Relaxed structures: CoPdNiSi6

Films of CoPdNiSi6 with (100) faces were cut to different thicknesses. Each has the bulk's composition, and bare surfaces. Indices refer to the conventional cell of the ordered crystal (Imm2). The in-plane lattice was held at the bulk's, and all atoms relaxed.

The (100) surface of CoPdNiSi6 (Imm2), 3.8 Å film, relaxed in r2SCAN (VASP):
18
Lattice="5.5853 0 0 0 11.4867 0 0 0 14.9136" pbc="T T F"
Pd 2.793 1.914 6.325
Ni 2.793 9.591 6.442
Co 2.793 5.722 6.502
Si 1.227 11.398 6.496
Si 4.359 11.398 6.496
Si 1.256 3.949 6.56
Si 4.329 3.949 6.56
Si 1.477 7.628 6.679
Si 4.108 7.628 6.679
Si 1.315 1.885 8.234
Si 4.27 1.885 8.234
Si 1.566 5.655 8.418
Si 4.019 5.655 8.418
Si 1.536 9.692 8.354
Si 4.049 9.692 8.354
Co 0 11.465 8.412
Ni 0 3.848 8.472
Pd 0 7.657 8.589

The (100) surface of CoPdNiSi6 (Imm2), 3.8 Å film, relaxed in PBEsol (VASP):
18
Lattice="5.5805 0 0 0 11.4886 0 0 0 14.9136" pbc="T T F"
Pd 2.79 1.915 6.331
Ni 2.79 9.592 6.45
Co 2.79 5.723 6.509
Si 1.237 11.405 6.486
Si 4.343 11.405 6.486
Si 1.275 3.946 6.56
Si 4.306 3.946 6.56
Si 1.473 7.627 6.67
Si 4.108 7.627 6.67
Si 1.318 1.883 8.244
Si 4.263 1.883 8.244
Si 1.553 5.661 8.428
Si 4.028 5.661 8.428
Si 1.516 9.69 8.353
Si 4.065 9.69 8.353
Co 0 11.468 8.405
Ni 0 3.848 8.464
Pd 0 7.66 8.583

The (100) surface of CoPdNiSi6 (Imm2), 5.7 Å film, relaxed in r2SCAN (VASP):
27
Lattice="5.5853 0 0 0 11.4867 0 0 0 16.8273" pbc="T T F"
Si 1.218 3.933 6.447
Si 4.367 3.933 6.447
Pd 2.793 1.942 6.489
Si 1.554 7.625 6.507
Si 4.031 7.625 6.507
Si 1.233 11.429 6.475
Si 4.353 11.429 6.475
Co 2.793 5.677 6.563
Ni 2.793 9.62 6.557
Si 1.285 1.886 8.414
Si 4.301 1.886 8.414
Ni 0 3.808 8.414
Si 1.482 5.626 8.414
Si 4.104 5.626 8.414
Pd 0 7.659 8.414
Si 1.436 9.695 8.414
Si 4.149 9.695 8.414
Co 0 11.481 8.414
Pd 2.793 1.942 10.338
Co 2.793 5.677 10.264
Si 1.554 7.625 10.321
Si 4.031 7.625 10.321
Ni 2.793 9.62 10.27
Si 1.218 3.933 10.38
Si 4.367 3.933 10.38
Si 1.233 11.429 10.352
Si 4.353 11.429 10.352

The (100) surface of CoPdNiSi6 (Imm2), 5.7 Å film, relaxed in PBEsol (VASP):
27
Lattice="5.5805 0 0 0 11.4886 0 0 0 16.8273" pbc="T T F"
Pd 2.79 1.938 6.49
Si 1.244 3.927 6.455
Si 4.337 3.927 6.455
Si 1.551 7.628 6.508
Si 4.03 7.628 6.508
Si 1.252 11.433 6.476
Si 4.329 11.433 6.476
Co 2.79 5.679 6.567
Ni 2.79 9.623 6.559
Si 1.291 1.889 8.414
Si 4.289 1.889 8.414
Ni 0 3.813 8.414
Si 1.477 5.634 8.414
Si 4.104 5.634 8.414
Pd 0 7.661 8.414
Si 1.433 9.692 8.414
Si 4.147 9.692 8.414
Co 0 11.483 8.414
Pd 2.79 1.938 10.338
Co 2.79 5.679 10.261
Si 1.551 7.628 10.319
Si 4.03 7.628 10.319
Ni 2.79 9.623 10.268
Si 1.244 3.927 10.372
Si 4.337 3.927 10.372
Si 1.252 11.433 10.351
Si 4.329 11.433 10.351

The (100) surface of CoPdNiSi6 (Imm2), 7.7 Å film, relaxed in r2SCAN (VASP):
36
Lattice="5.5853 0 0 0 11.4867 0 0 0 18.7409" pbc="T T F"
Pd 2.793 1.926 6.358
Si 1.226 3.943 6.504
Si 4.359 3.943 6.504
Co 2.793 5.713 6.521
Si 1.432 7.629 6.503
Si 4.154 7.629 6.503
Ni 2.793 9.593 6.471
Si 1.219 11.404 6.461
Si 4.366 11.404 6.461
Si 1.285 1.889 8.274
Si 4.3 1.889 8.274
Si 1.458 9.665 8.345
Si 4.127 9.665 8.345
Si 1.505 5.675 8.383
Si 4.081 5.675 8.383
Ni 0 3.851 8.51
Pd 0 7.661 8.549
Co 0 11.458 8.462
Pd 2.793 1.918 10.192
Ni 2.793 9.594 10.231
Co 2.793 5.714 10.279
Si 1.334 3.921 10.396
Si 4.251 3.921 10.396
Si 1.288 11.418 10.357
Si 4.297 11.418 10.357
Si 1.508 7.633 10.467
Si 4.078 7.633 10.467
Si 1.361 1.886 12.238
Si 4.224 1.886 12.238
Si 1.566 9.686 12.237
Si 4.019 9.686 12.237
Co 0 11.457 12.22
Ni 0 3.849 12.27
Si 1.573 5.661 12.28
Si 4.012 5.661 12.28
Pd 0 7.669 12.383

The (100) surface of CoPdNiSi6 (Imm2), 7.7 Å film, relaxed in PBEsol (VASP):
36
Lattice="5.5805 0 0 0 11.4886 0 0 0 18.7409" pbc="T T F"
Pd 2.79 1.929 6.364
Si 1.239 3.942 6.501
Si 4.342 3.942 6.501
Co 2.79 5.713 6.528
Si 1.435 7.627 6.503
Si 4.146 7.627 6.503
Ni 2.79 9.591 6.477
Si 1.234 11.411 6.458
Si 4.347 11.411 6.458
Si 1.289 1.89 8.28
Si 4.291 1.89 8.28
Si 1.452 9.662 8.348
Si 4.129 9.662 8.348
Si 1.498 5.679 8.389
Si 4.083 5.679 8.389
Ni 0 3.85 8.507
Pd 0 7.661 8.544
Co 0 11.462 8.457
Pd 2.79 1.917 10.197
Ni 2.79 9.594 10.234
Co 2.79 5.718 10.284
Si 1.338 3.918 10.393
Si 4.242 3.918 10.393
Si 1.292 11.423 10.352
Si 4.288 11.423 10.352
Si 1.501 7.635 10.461
Si 4.08 7.635 10.461
Si 1.355 1.883 12.238
Si 4.225 1.883 12.238
Si 1.551 9.686 12.24
Si 4.029 9.686 12.24
Co 0 11.458 12.213
Ni 0 3.847 12.264
Si 1.556 5.666 12.282
Si 4.024 5.666 12.282
Pd 0 7.674 12.377
